Tetragonal NiBeZn2S4 from first principles

This crystal was modelled from MgBeZn2O4 (I-42m) by replacing O by S, then replacing Mg by Ni.

VASP relaxed the cell in r2SCAN, with PBE PAW potentials (Be, S, Ni, Zn), a 500 eV cutoff, Gaussian smearing of 0.1 eV. That geometry also served for optB86b-vdW (VASP). A copy was also relaxed with PBEsol (GPAW) and the machine-learned potential PET-OMat-S.

Computing times, on virtual CPUs of a shared AMD EPYC server
Method | k-points | One run
r2SCAN (VASP) | 9×9×9 | not given
PBEsol (GPAW) | 9×9×9 | 5.9 min on 8 CPUs
optB86b-vdW (VASP) | 9×9×9 | not given
HSE06 (VASP) | 5×5×5 | not given
PET-OMat-S | n/a | under 1 s on 1 CPU
PBEsol+DMFT (w2dynamics) | 8×8×8 | not given
One run is the wall time to compute the 8-atom cell from scratch, at fixed geometry with those k-points, plus any analysis of its bands, orbitals and charges, which differs between methods. DMFT's k-points and times are for primitive cells, which can have fewer atoms, and one run covers its bands and all the iterations of its loop.

r2SCAN tends to overstate a metal's moments. The formation energy's elemental references include the S8 molecule. Optical values are for the mean permittivity over polarisations, from direct transitions, broadened by 0.1 eV or more, and lack excitons, local fields and phonons. They have a k-mesh of their own (14×14×14), which can leave them a few per cent off. Free electrons have Gaussian fillings of 0.2 eV here, and an assumed damping of 0.1 eV. In tests on transparent crystals, the index at 589 nm was typically 11% too high in PBEsol and 6% too high in r2SCAN. In tests on known metals, the reflectance of orange or red light was typically 5 points off, but up to 30 in coloured ones such as copper and gold. Where d or f shells are partly filled, semilocal DFT can put their empty levels several eV too low, or make an insulator a metal, and the spectrum is then far off. In tests on known crystals, the index and extinction at 193 nm were typically 0.1 off, and at times 0.6. The spins were started parallel, and another order may lie lower.

The crystal is tetragonal (I-42m). Its primitive cell in POSCAR format:
NiBeZn2S4
1.0
-2.6207 2.6207 5.1364
2.6207 -2.6207 5.1364
2.6207 2.6207 -5.1364
Be S Ni Zn
1 4 1 2
Direct
0.5 0.5 0
0.1476 0.6231 0
0.3769 0.3769 0.5245
0.6231 0.1476 0
0.8524 0.8524 0.4755
0 0 0
0.25 0.75 0.5
0.75 0.25 0.5

Property | r2SCAN | PBEsol | PET-OMat-S | optB86b-vdW
Formation energy (eV/atom) | −0.826 | −0.670 | −0.648 | n/a
Spin moment per atom (μB) | 0.25 | 0.24 | n/a | 0.25
Volume per atom (Å³) | 17.64 | 17.18 | 18.02 | n/a
Reflectance at 589 nm (%) | 17.0 | 25.1 | n/a | n/a
Refractive index at 589 nm | 2.36 | 2.73 | n/a | n/a
Extinction coefficient at 193 nm | 1.38 | 1.95 | n/a | n/a

It has no band gap in r2SCAN, and the states at the Fermi level are mainly Ni d. Dynamical mean-field theory (PBEsol+DMFT in w2dynamics; U = 8.5 eV and J = 0.93 eV on Ni d; a static U of 3 eV on S p) describes the paramagnet at 600 K. Such results depend on U and J, and a gap is typically 0.6 eV off. The paramagnet is an insulator, whose states are 25% Ni d just below the gap and 84% just above. It has a gap of about 2.9 eV and unscreened d moments of up to 1.9 μB.

At 0 K, PET-OMat-S finds no imaginary vibration in a supercell of 64 atoms.